Relaxed structures: SrAu2As2

Films of SrAu2As2 with (100) faces were cut to different thicknesses. Each has the bulk's composition, and bare surfaces. Indices refer to the conventional cell of the ordered crystal (P4/nmm). The in-plane lattice was held at the bulk's, and all atoms relaxed.

The (100) surface of SrAu2As2 (P4/nmm), 4.5 Å film, relaxed in PBEsol (Quantum ESPRESSO):
10
Lattice="4.5146 0 0 0 10.6165 0 0 0 15.2572" pbc="T T F"
As 0 5.268 6.128
As 2.257 1.636 6.553
Au 2.257 4.245 6.65
Sr 2.257 7.507 6.669
Au 0 0.499 7.008
Au 2.257 10.117 8.249
Sr 0 3.109 8.589
Au 0 6.371 8.607
As 0 8.981 8.705
As 2.257 5.348 9.129

The (100) surface of SrAu2As2 (P4/nmm), 6.8 Å film, relaxed in PBEsol (Quantum ESPRESSO):
15
Lattice="4.5146 0 0 0 10.6165 0 0 0 17.5145" pbc="T T F"
As 2.257 1.332 6.257
As 0 5.296 6.311
Au 2.257 3.887 6.487
Sr 2.257 7.905 6.765
Au 0 0.155 6.923
Au 2.257 0.694 8.757
Sr 0 2.876 8.757
As 2.257 5.191 8.757
Au 0 6.287 8.757
As 0 8.911 8.757
Au 0 0.155 10.592
Sr 2.257 7.905 10.749
Au 2.257 3.887 11.027
As 0 5.296 11.203
As 2.257 1.332 11.258

The (100) surface of SrAu2As2 (P4/nmm), 9.0 Å film, relaxed in PBEsol (Quantum ESPRESSO):
20
Lattice="4.5146 0 0 0 10.6165 0 0 0 19.7717" pbc="T T F"
As 0 5.309 6.211
As 2.257 1.43 6.424
Au 2.257 4.037 6.498
Au 0 0.199 6.727
Sr 2.257 7.93 6.688
Au 0 6.542 8.55
Sr 0 2.813 8.692
As 0 9.125 8.671
Au 2.257 0.315 8.798
As 2.257 5.263 8.835
As 0 5.353 10.937
Au 0 10.301 10.973
As 2.257 1.491 11.101
Sr 2.257 7.804 11.08
Au 2.257 4.075 11.222
Au 2.257 10.418 13.044
Sr 0 2.686 13.083
Au 0 6.58 13.273
As 0 9.187 13.348
As 2.257 5.307 13.56
